Orthorhombic KNaSbNbO6 from first principles

This crystal was modelled from Li2TaNbO6 (P4/m; itself made from LiTaO3 by substitution) by replacing Li by Na, then replacing 50% of the Na by K in an ordered pattern, then replacing Ta by Sb.

Method
Structure relaxed by PBE in the program VASP. Also run on that structure: the hybrid HSE06@PBE (GPAW) and rSCAN (VASP). Relaxed separately: the machine-learned potential SevenNet-l3i5.

Computing times, on virtual CPUs of a shared server
Method | k-points | One run
PBE (VASP) | 5×5×8 | not given
rSCAN (VASP) | 5×5×8 | not given
HSE06@PBE (GPAW) | 3×3×4 | 2.5 min on 4 CPUs
SevenNet-l3i5 | n/a | under 1 s on 1 CPU
One run is the wall time to compute the 10-atom cell from scratch, at fixed geometry with those k-points, plus any analysis of its bands, orbitals and charges, which differs between methods.

Structure
{"space_group": "Pmmm (No. 47)", "abc_angstrom": [4, 5.631, 5.645], "angles": [90, 90, 90], "sites": [["K", "1d", 0.5, 0, 0.5], ["Na", "1f", 0.5, 0.5, 0], ["O", "1b", 0.5, 0, 0], ["O", "4u", 0, 0.2523, 0.2466], ["O", "1h", 0.5, 0.5, 0.5], ["Nb", "1a", 0, 0, 0], ["Sb", "1g", 0, 0.5, 0.5]]}

Nb has 6 O at 1.99 to 2.00 Å; Sb has 6 O at 2.00 Å.

Properties
Band gap (eV): PBE gives 1.38, HSE06@PBE gives 3.18, rSCAN gives 1.80
Formation energy (eV/atom): PBE gives −2.035
Volume per atom (Å³): PBE gives 12.72, SevenNet-l3i5 gives 12.89
Harmonic-mean electron mass (m_e): PBE gives 0.288
Highest TO phonon at Γ (cm⁻¹): PBE gives 827, SevenNet-l3i5 gives 830

In PBE the gap is indirect; the valence edge is mainly O p; the conduction edge is mainly Sb s and Nb d.

Stability
At 0 K, PBE finds it unstable, with imaginary vibration at the zone centre (down to 139i cm⁻¹).